Relaxed structures: SnGeTe2

In SnGeTe2, every Te atom was replaced by S or Se. Each began in the structure of SnGeTe2, and the atoms and the lattice relaxed within its symmetry.

SnGeTe2 (Cm), relaxed in vdW-DF-cx (SIESTA):
{"group": "Cm", "cell": {"a": 7.663, "b": 4.362, "c": 7.578, "beta": 109.28}, "sites": [["Ge", "2a", 0.4999, 0, 0.4966], ["Sn", "2a", 0.4936, 0.5, 0.997], ["Te", "2a", 0.216, 0, 0.7269], ["Te", "2a", 0.2274, 0.5, 0.2585]]}

SnGeS2 (Cm), relaxed in vdW-DF-cx (SIESTA):
{"group": "Cm", "cell": {"a": 6.896, "b": 3.972, "c": 6.906, "beta": 109.38}, "sites": [["Ge", "2a", 0.4921, 0, 0.4955], ["S", "2a", 0.2224, 0, 0.726], ["S", "2a", 0.2344, 0.5, 0.262], ["Sn", "2a", 0.488, 0.5, 0.9954]]}

SnGeSe2 (Cm), relaxed in PBEsol (Quantum ESPRESSO):
{"group": "Cm", "cell": {"a": 7.075, "b": 4.055, "c": 7.06, "beta": 109.28}, "sites": [["Ge", "2a", 0.496, 0, 0.4958], ["Se", "2a", 0.2189, 0, 0.7257], ["Se", "2a", 0.2313, 0.5, 0.2617], ["Sn", "2a", 0.4908, 0.5, 0.9958]]}

SnGeSe2 (Cm), relaxed in vdW-DF-cx (SIESTA):
{"group": "Cm", "cell": {"a": 7.272, "b": 4.127, "c": 7.17, "beta": 109.13}, "sites": [["Ge", "2a", 0.0017, 0.5, 0.4985], ["Se", "2a", 0.2149, 0, 0.7247], ["Se", "2a", 0.2262, 0.5, 0.2575], ["Sn", "2a", 0.4943, 0.5, 0.9983]]}
